Relaxed structures: KFe2As2

Films of KFe2As2 with (101) faces were cut to different thicknesses. Each has the bulk's composition, and bare surfaces. Indices refer to the conventional cell of the ordered crystal (I4/mmm). The in-plane lattice was held at the bulk's, and all atoms relaxed.

KFe2As2 (I4/mmm), spin-polarized, relaxed in PBEsol (VASP):
{"group": "I4/mmm", "cell": {"a": 3.689, "c": 13.862}, "sites": [["As", "4e", 0, 0, 0.3501], ["Fe", "4d", 0, 0.5, 0.25], ["K", "2a", 0, 0, 0]]}

The (101) surface of KFe2As2 (I4/mmm), 3.6 Å film, spin-polarized, relaxed in PBEsol (VASP):
5
Lattice="3.6886 0 0 -1.8443 7.1725 0 0 0 15.496" pbc="T T F"
As 1.844 1.491 6.411
Fe 0 2.732 7.008
K 1.844 6.224 7.748
Fe 1.844 2.543 8.488
As 0 3.784 9.085

The (101) surface of KFe2As2 (I4/mmm), 7.1 Å film, spin-polarized, relaxed in PBEsol (VASP):
10
Lattice="3.6886 0 0 -1.8443 7.1725 0 0 0 19.0607" pbc="T T F"
As 1.844 1.593 6.473
Fe 0 2.721 7.152
K 1.844 6.194 7.46
Fe 1.844 2.458 8.691
As 0 3.844 9.165
As 1.844 0.483 9.896
Fe 0 1.868 10.37
K 1.844 5.305 11.601
Fe 1.844 1.606 11.909
As 0 2.734 12.588
